Relaxed structures: Sc3Ru3Ge2Si

One point defect at a time was put into Sc3Ru3Ge2Si: Sc vacancy; H interstitial. The perfect cell has 27 atoms. Its lattice was held, and the atoms relaxed.

Sc3Ru3Ge2Si (P-62m), relaxed in PBEsol:
{"group": "P-62m", "cell": {"a": 6.906, "c": 3.364}, "sites": [["Ge", "2c", "1/3", "2/3", 0], ["Ru", "3f", 0, 0.2477, 0], ["Sc", "3g", 0, 0.6018, 0.5], ["Si", "1b", 0, 0, 0.5]]}

Sc3Ru3Ge2Si (P-62m), relaxed in r2SCAN+rVV10:
{"group": "P-62m", "cell": {"a": 6.946, "c": 3.363}, "sites": [["Ge", "2d", "1/3", "2/3", 0.5], ["Ru", "3g", 0, 0.7528, 0.5], ["Sc", "3f", 0, 0.3976, 0], ["Si", "1a", 0, 0, 0]]}

A neutral Sc vacancy in Sc3Ru3Ge2Si (P-62m), 27-atom cell, relaxed in r2SCAN:
26
Lattice="6.9568 0 3.3834 -3.4784 6.0248 3.3834 -3.4784 -6.0248 3.3834" pbc="T T T"
Ru -0.861 -1.503 1.709
Ru 1.732 -0.006 1.709
Ru -0.855 1.481 1.675
Sc -2.751 0.101 3.327
Sc 1.288 2.433 3.327
Sc -2.109 3.652 3.313
Sc -1.987 -3.704 3.44
Sc 4.201 -0.131 3.44
Si -0.011 0.019 3.384
Sc 1.371 -2.375 3.455
Ge -3.627 -2.013 4.795
Ge 3.557 2.134 4.795
Ru -0.903 -1.48 5.049
Ru 1.734 0.042 5.049
Ru -5.215 0.028 5.087
Ru -0.857 1.484 5.113
Ge -3.446 2.034 5.073
Ge -0.039 4.001 5.073
Ru 2.584 4.53 5.087
Ge 0.136 -3.926 5.355
Ge 3.332 -2.081 5.355
Si 0.072 -0.124 6.768
Sc -2.737 -0.003 6.768
Sc 1.371 2.369 6.768
Ru -0.846 1.465 8.434
Si 0.003 -0.005 10.146

A neutral Sc vacancy in Sc3Ru3Ge2Si (P-62m), 27-atom cell, relaxed in PBEsol:
26
Lattice="6.9057 0 3.3644 -3.4528 5.9805 3.3644 -3.4528 -5.9805 3.3644" pbc="T T T"
Ru -0.861 -1.499 1.7
Ru 1.728 -0.004 1.7
Ru -0.852 1.476 1.663
Sc -2.738 0.097 3.309
Sc 1.285 2.42 3.309
Sc -2.089 3.619 3.305
Sc -1.977 -3.669 3.419
Sc 1.362 -2.359 3.426
Sc 4.166 -0.122 3.419
Si -0.013 0.022 3.366
Si -3.449 5.974 3.361
Ge -3.603 -1.999 4.781
Ge 3.532 2.12 4.781
Ru -0.903 -1.478 5.019
Ru 1.732 0.043 5.019
Ge -3.421 2.017 5.046
Ge -0.036 3.971 5.046
Ru -5.168 0.027 5.06
Ru -0.853 1.478 5.091
Ru 2.56 4.489 5.06
Ge 0.136 -3.894 5.312
Ge 3.304 -2.065 5.312
Si 0.075 -0.131 6.728
Sc -2.723 -0.005 6.731
Sc 1.365 2.356 6.731
Ru -0.84 1.456 8.382

A neutral Sc vacancy in Sc3Ru3Ge2Si (P-62m), 27-atom cell, relaxed in r2SCAN+rVV10:
26
Lattice="6.9462 0 3.3634 -3.4731 6.0156 3.3634 -3.4731 -6.0156 3.3634" pbc="T T T"
Ru -0.861 -1.504 1.699
Ru 1.733 -0.006 1.699
Ru -0.855 1.481 1.665
Sc -2.746 0.1 3.308
Sc 1.286 2.428 3.308
Sc -2.106 3.648 3.294
Sc -1.984 -3.698 3.42
Sc 1.368 -2.37 3.434
Sc 4.195 -0.13 3.42
Si -0.01 0.018 3.365
Ge -3.623 -2.011 4.767
Ge 3.553 2.132 4.767
Ru -0.904 -1.481 5.021
Ru 1.735 0.043 5.021
Ge -3.44 2.031 5.043
Ge -0.039 3.995 5.043
Ru -5.202 0.028 5.056
Ru -0.858 1.485 5.081
Ru 2.577 4.519 5.056
Ge 0.136 -3.92 5.321
Ge 3.327 -2.078 5.321
Si 0.071 -0.123 6.728
Sc -2.734 -0.003 6.728
Sc 1.37 2.366 6.728
Ru -0.846 1.465 8.386
Si 0.004 -0.006 10.085

A neutral H interstitial in Sc3Ru3Ge2Si (P-62m), 27-atom cell, relaxed in r2SCAN:
28
Lattice="6.9568 0 3.3834 -3.4784 6.0248 3.3834 -3.4784 -6.0248 3.3834" pbc="T T T"
Ru -0.846 -1.458 1.68
Ru 1.72 0.024 1.685
Ru -0.844 1.508 1.669
Sc -2.083 -3.603 3.379
Sc 1.412 -2.408 3.388
Sc -2.766 0.019 3.38
Si 0.042 -0.04 3.385
Sc 4.198 0.026 3.382
H -0.916 1.906 3.386
Sc 1.4 2.427 3.384
Sc -2.099 3.682 3.384
Ge 0.006 -3.997 5.075
Ge -3.464 -1.98 5.064
Ge 3.493 -1.986 5.072
Ru -0.846 -1.461 5.085
Ru 1.723 0.023 5.083
Ru -0.844 1.507 5.103
Ge -3.468 2.029 5.078
Ge 3.487 2.033 5.072
Ge 0.014 4.044 5.088
Sc 1.4 -2.385 6.761
Sc -2.759 0.014 6.771
Si 0.019 0.007 6.781
Sc 1.4 2.414 6.771
Ru -0.847 -1.469 8.459
Ru 1.73 0.019 8.457
Ru -0.843 1.497 8.453
Si 0.012 0.023 10.134

A neutral H interstitial in Sc3Ru3Ge2Si (P-62m), 27-atom cell, relaxed in PBEsol:
28
Lattice="6.9057 0 3.3644 -3.4528 5.9805 3.3644 -3.4528 -5.9805 3.3644" pbc="T T T"
Ru -0.846 -1.456 1.668
Ru 1.712 0.021 1.674
Ru -0.844 1.501 1.659
Sc -2.066 -3.573 3.358
Sc 1.397 -2.392 3.369
Sc -2.751 0.014 3.361
Si 0.035 -0.037 3.366
Sc 4.156 0.024 3.364
H -0.837 1.956 3.369
Sc 1.395 2.411 3.366
Sc -2.087 3.653 3.366
Ge 0.004 -3.971 5.044
Ge -3.441 -1.969 5.037
Ge 3.463 -1.974 5.043
Ge -3.442 2.011 5.047
Ge 3.462 2.014 5.049
Ru -0.846 -1.461 5.058
Ru 1.716 0.019 5.055
Ru -0.843 1.498 5.077
Ge 0.011 4.012 5.061
Sc 1.39 -2.376 6.723
Sc -2.748 0.01 6.733
Si 0.017 0.003 6.744
Sc 1.389 2.398 6.733
Ru -0.847 -1.469 8.413
Ru 1.724 0.016 8.41
Ru -0.845 1.491 8.404
Si 0.009 0.022 10.076

A neutral H interstitial in Sc3Ru3Ge2Si (P-62m), 27-atom cell, relaxed in r2SCAN+rVV10:
28
Lattice="6.9462 0 3.3634 -3.4731 6.0156 3.3634 -3.4731 -6.0156 3.3634" pbc="T T T"
Ru -0.846 -1.459 1.671
Ru 1.721 0.024 1.675
Ru -0.845 1.509 1.654
Sc -2.08 -3.598 3.358
Sc 1.407 -2.402 3.369
Sc -2.762 0.018 3.36
Si 0.041 -0.037 3.365
Sc 4.191 0.026 3.362
H -0.912 1.913 3.366
Sc 1.399 2.423 3.364
Sc -2.096 3.676 3.364
Ge 0.006 -3.992 5.043
Ge -3.459 -1.978 5.034
Ge 3.487 -1.982 5.041
Ge -3.461 2.025 5.049
Ge 3.482 2.028 5.043
Ru -0.847 -1.463 5.055
Ru 1.724 0.023 5.053
Ru -0.845 1.507 5.078
Ge 0.014 4.037 5.06
Sc 1.398 -2.382 6.721
Sc -2.756 0.013 6.732
Si 0.019 0.005 6.742
Sc 1.399 2.41 6.731
Ru -0.847 -1.471 8.409
Ru 1.732 0.018 8.407
Ru -0.844 1.498 8.403
Si 0.013 0.021 10.073
